Relaxed structures: HgZnSn2Sb4

Shear strain was applied to HgZnSn2Sb4 between [110] and [001]. The strain is the decrease of the right angle between them, in hundredths of a radian. Only the atoms relaxed in the strained cells.

HgZnSn2Sb4 (I-4), relaxed in r2SCAN+D3(BJ)-ATM (our DFT code):
{"group": "I-4", "cell": {"a": 6.399, "c": 12.8}, "sites": [["Hg", "2a", 0, 0, 0], ["Sb", "8g", 0.2349, 0.2607, 0.8707], ["Sn", "2b", 0, 0, 0.5], ["Sn", "2c", 0, 0.5, 0.25], ["Zn", "2d", 0, 0.5, 0.75]]}

HgZnSn2Sb4 (I-4), relaxed in LDA (SIESTA):
{"group": "I-4", "cell": {"a": 6.355, "c": 12.759}, "sites": [["Hg", "2a", 0, 0, 0], ["Sb", "8g", 0.2327, 0.26, 0.871], ["Sn", "2b", 0, 0, 0.5], ["Sn", "2c", 0, 0.5, 0.25], ["Zn", "2d", 0, 0.5, 0.75]]}

HgZnSn2Sb4 (I-4), +1.5% shear strain between [110] and [001], relaxed in r2SCAN (our DFT code):
8
Lattice="0.0483 6.4288 -4.5453 0.0483 6.4288 4.5453 4.497 -6.3947 0" pbc="T T T"
Sn 2.291 3.233 -2.276
Sb 0.185 8.089 -2.29
Sb 2.249 -1.642 -0.118
Sn 4.537 0.036 0.001
Hg 4.579 6.462 0.006
Sb 2.335 4.782 0.113
Sb 4.453 1.695 2.295
Zn 2.292 3.231 2.27

HgZnSn2Sb4 (I-4), +1.5% shear strain between [110] and [001], relaxed in PBEsol (our DFT code):
8
Lattice="0.048 6.3957 -4.516 0.048 6.3957 4.516 4.4681 -6.3618 0" pbc="T T T"
Sn 2.277 3.215 -2.261
Sb 0.195 8.048 -2.285
Sb 2.224 -1.634 -0.126
Sn 4.508 0.034 0.001
Hg 4.548 6.43 0.005
Sb 2.331 4.758 0.122
Sb 4.415 1.686 2.289
Zn 2.275 3.215 2.256

HgZnSn2Sb4 (I-4), +1.5% shear strain between [110] and [001], relaxed in r2SCAN+D3(BJ)-ATM (our DFT code):
8
Lattice="0.0481 6.3999 -4.5247 0.0481 6.3999 4.5247 4.4766 -6.3661 0" pbc="T T T"
Sn 2.282 3.218 -2.266
Sb 0.187 8.054 -2.281
Sb 2.237 -1.635 -0.12
Sn 4.516 0.036 0.001
Hg 4.557 6.432 0.006
Sb 2.324 4.76 0.115
Sb 4.431 1.688 2.286
Zn 2.281 3.217 2.26

HgZnSn2Sb4 (I-4), +1.5% shear strain between [110] and [001], relaxed in LDA (SIESTA):
8
Lattice="0.0477 6.3795 -4.494 0.0477 6.3795 4.494 4.4463 -6.3457 0" pbc="T T T"
Sn 2.265 3.208 -2.252
Sb 0.191 8.024 -2.277
Sb 2.211 -1.628 -0.127
Sn 4.486 0.035 0.003
Hg 4.529 6.413 0.007
Sb 2.324 4.749 0.119
Zn 2.263 3.206 2.242
Sb 4.393 1.68 2.284

HgZnSn2Sb4 (I-4), +3% shear strain between [110] and [001], relaxed in r2SCAN (our DFT code):
8
Lattice="0.0966 6.4288 -4.5453 0.0966 6.4288 4.5453 4.4488 -6.3607 0" pbc="T T T"
Sn 2.311 3.25 -2.279
Sb 0.255 8.089 -2.29
Sb 2.243 -1.623 -0.12
Sn 4.529 0.072 0.001
Hg 4.612 6.494 0.011
Sb 2.376 4.798 0.111
Sb 4.475 1.729 2.298
Zn 2.312 3.248 2.268

HgZnSn2Sb4 (I-4), +3% shear strain between [110] and [001], relaxed in PBEsol (our DFT code):
8
Lattice="0.0959 6.3957 -4.516 0.0959 6.3957 4.516 4.4201 -6.3279 0" pbc="T T T"
Sn 2.296 3.233 -2.263
Sb 0.264 8.046 -2.285
Sb 2.219 -1.615 -0.128
Sn 4.5 0.069 0.001
Hg 4.582 6.462 0.009
Sb 2.373 4.774 0.12
Sb 4.437 1.721 2.292
Zn 2.292 3.231 2.253

HgZnSn2Sb4 (I-4), +3% shear strain between [110] and [001], relaxed in r2SCAN+D3(BJ)-ATM (our DFT code):
8
Lattice="0.0961 6.3999 -4.5247 0.0961 6.3999 4.5247 4.4286 -6.3322 0" pbc="T T T"
Sn 2.302 3.236 -2.27
Sb 0.258 8.053 -2.28
Sb 2.232 -1.616 -0.122
Sn 4.507 0.071 0.001
Hg 4.588 6.464 0.011
Sb 2.365 4.774 0.113
Sb 4.455 1.722 2.289
Zn 2.302 3.233 2.258

HgZnSn2Sb4 (I-4), +3% shear strain between [110] and [001], relaxed in LDA (SIESTA):
8
Lattice="0.0955 6.3795 -4.494 0.0955 6.3795 4.494 4.3986 -6.312 0" pbc="T T T"
Sn 2.282 3.225 -2.254
Sb 0.261 8.024 -2.274
Sb 2.207 -1.61 -0.13
Sn 4.478 0.068 0.004
Hg 4.564 6.447 0.012
Sb 2.369 4.766 0.118
Zn 2.278 3.223 2.238
Sb 4.413 1.714 2.286

HgZnSn2Sb4 (I-4), +4.5% shear strain between [110] and [001], relaxed in r2SCAN (our DFT code):
8
Lattice="0.1448 6.4288 -4.5453 0.1448 6.4288 4.5453 4.4005 -6.3266 0" pbc="T T T"
Sn 2.332 3.269 -2.283
Sb 0.326 8.088 -2.289
Sb 2.238 -1.604 -0.123
Sn 4.52 0.108 0.002
Hg 4.645 6.525 0.017
Sb 2.416 4.813 0.109
Sb 4.498 1.763 2.302
Zn 2.332 3.265 2.265

HgZnSn2Sb4 (I-4), +4.5% shear strain between [110] and [001], relaxed in PBEsol (our DFT code):
8
Lattice="0.1439 6.3957 -4.516 0.1439 6.3957 4.516 4.3721 -6.294 0" pbc="T T T"
Sn 2.317 3.251 -2.267
Sb 0.336 8.046 -2.284
Sb 2.214 -1.597 -0.131
Sn 4.491 0.105 0.001
Hg 4.613 6.494 0.014
Sb 2.415 4.789 0.12
Sb 4.461 1.754 2.295
Zn 2.311 3.248 2.252

HgZnSn2Sb4 (I-4), +4.5% shear strain between [110] and [001], relaxed in GAM (VASP):
8
Lattice="0.1498 6.6227 -4.7003 0.1498 6.6227 4.7003 4.5505 -6.5175 0" pbc="T T T"
Sn 2.407 3.366 -2.358
Sb 0.3 8.331 -2.342
Sb 2.334 -1.653 -0.099
Sn 4.676 0.108 0.002
Hg 4.818 6.724 0.02
Sb 2.475 4.963 0.085
Zn 2.419 3.365 2.337
Sb 4.67 1.812 2.355

HgZnSn2Sb4 (I-4), +4.5% shear strain between [110] and [001], relaxed in r2SCAN+D3(BJ)-ATM (our DFT code):
8
Lattice="0.1442 6.3999 -4.5247 0.1442 6.3999 4.5247 4.3805 -6.2983 0" pbc="T T T"
Sn 2.323 3.254 -2.274
Sb 0.329 8.053 -2.279
Sb 2.226 -1.596 -0.125
Sn 4.498 0.108 0.002
Hg 4.619 6.495 0.017
Sb 2.405 4.789 0.11
Sb 4.479 1.756 2.292
Zn 2.322 3.25 2.256

HgZnSn2Sb4 (I-4), +4.5% shear strain between [110] and [001], relaxed in LDA (SIESTA):
8
Lattice="0.1432 6.3795 -4.494 0.1432 6.3795 4.494 4.3508 -6.2782 0" pbc="T T T"
Sn 2.301 3.243 -2.257
Sb 0.33 8.023 -2.274
Sb 2.203 -1.592 -0.133
Sn 4.47 0.105 0.005
Hg 4.598 6.477 0.017
Sb 2.409 4.782 0.116
Zn 2.296 3.239 2.234
Sb 4.436 1.749 2.291
